Crystal record: ZrTiSi2 (Amm2)

The starting structure is a calculated one from the Open Quantum Materials Database.

We optimised the atoms and lattice with plane-wave r2SCAN, keeping the symmetry. For comparison we relaxed it with the hybrid HSE06.

Computing times, on virtual CPUs of a shared Intel Xeon server
Method | k-points | One run
r2SCAN | 9×10×10 | 89 s on 1 CPU
r2SCAN+SOC | 9×10×10 | 91 s on 6 CPUs
HSE06 | 7×8×8 | 1.9 min on 2 CPUs
PBEsol+DMFT (w2dynamics) | 12×12×12 | not given
One run is the wall time to compute the 4-atom cell from scratch, at fixed geometry with those k-points, plus any analysis of its bands, orbitals and charges, which differs between methods. DMFT's k-points and times are for primitive cells, which can have fewer atoms, and one run covers its bands and all the iterations of its loop.

The plasma energy is the unscreened one, from the bands' slopes on the Fermi surface, which was sampled on a fine grid of its own, and not on the k-mesh. It is not the plasmon's energy, which is shifted by transitions between bands. Among metals that have been measured, Drude fits to optical data mostly come within 10% of such values for simple and noble metals. They are up to about 40% lower for transition metals and their compounds, and lower still for strongly correlated ones. The mean over directions is a root mean square. The resistivity is only the part that phonons cause in a perfect, ordered crystal, by the Boltzmann equation with harmonic phonons and no thermal expansion. In tests, half of 74 compounds measured 1.1 to 2 times r2SCAN's value, or 1.2 to 2.1 times PBEsol's, in part from their defects. A quarter measured more, carbides often several times as much, and a few about a third less than was computed. The mean over directions is the inverse of the mean conductivity, and is near a polycrystal's value. HSE06 tends to make a metal's bands too wide and its moments too large, so a GGA is often nearer to measurement.

Property | r2SCAN | HSE06
Formation energy (eV/atom) | −0.853 | −0.885
Volume per atom (Å³) | 16.30 | 16.11
Resistivity from phonons at 300 K (mean over directions), in μΩ cm | 16.1 | n/a
Drude plasma energy (mean over directions), in eV | 3.20 | n/a

It has no band gap in r2SCAN, and the states at the Fermi level are mainly Ti d and Zr d. It has none in HSE06 either. Dynamical mean-field theory (PBEsol+DMFT in w2dynamics; U = 3.7 eV and J = 0.57 eV on Ti d) describes the paramagnet at 600 K. Such results depend on U and J. The paramagnet is a Fermi liquid. It has a mass enhancement of 1.1 and no large unscreened d moment.

At 0 K, r2SCAN finds no imaginary vibration in a supercell of 256 atoms.

The crystal is orthorhombic (Amm2). Its primitive cell in POSCAR format:
ZrTiSi2
1.0
3.6788 0 0
0 1.8308 4.84
0 -1.8308 4.84
Si Ti Zr
2 1 1
Direct
0 0.2731 0.2731
0.5 0.433 0.433
0.5 0.7108 0.7108
0 0 0